Computed properties of HfSnPb (C2/m)

HfSnPb was built from HfGe2 (Cmcm) by replacing Ge by Sn, then making a 2 + 2 superlattice of Sn and Pb (001) planes.

How was it computed?
VASP relaxed the cell in r2SCAN, with PBE PAW potentials (Sn_d, Hf_pv, Pb_d), a 450 eV cutoff, Gaussian smearing of 0.1 eV. A copy was also relaxed with PBEsol (Quantum ESPRESSO) and the machine-learned potential PET-MAD-S 1.6.

Computing times, on virtual CPUs of a shared Intel Xeon server
Method | k-points | One run
r2SCAN (VASP) | 7×7×4 | not given
r2SCAN (GPAW) | 7×7×4 | 16 min on 8 CPUs
PBEsol (Quantum ESPRESSO) | 7×7×4 | not given
rMS-RPBEl (VASP) | 7×7×4 | not given
LAK (VASP) | 7×7×4 | not given
PET-MAD-S 1.6 | n/a | under 1 s on 1 CPU
One run is the wall time to compute the 12-atom cell from scratch, at fixed geometry with those k-points, plus any analysis of its bands, orbitals and charges, which differs between methods.

The density of states is a broadened average over interpolated bands, and can be 20% or more from the value at the Fermi level itself.

Where are the atoms?
data_HfSnPb
_symmetry_space_group_name_H-M 'C2/m'
_symmetry_Int_Tables_number 12
_cell_length_a 15.782
_cell_length_b 4.196
_cell_length_c 8.645
_cell_angle_alpha 90
_cell_angle_beta 90.01
_cell_angle_gamma 90
loop_
_atom_site_label
_atom_site_fract_x
_atom_site_fract_y
_atom_site_fract_z
Pb1 0.4291 0 0.376
Sn1 0.5662 0 0.123
Pb2 0.2499 0 0.6306
Sn2 0.2498 0 0.1189
Hf1 0.1 0 0.3603
Hf2 0.1009 0 0.8837

What does the calculation predict?
Property | r2SCAN | PBEsol | PET-MAD-S 1.6
Formation energy (eV/atom) | −0.052 | −0.118 | −0.062
Volume per atom (Å³) | 23.85 | 23.27 | 23.88
Bulk modulus (GPa) | n/a | n/a | 77
Density of states within 0.4 eV of E_F (states/eV per atom) | 0.39 | 0.43 | n/a

It has no band gap in r2SCAN.

What is known of its stability?
At 0 K, PET-MAD-S 1.6 finds no imaginary vibration in a supercell of 24 atoms.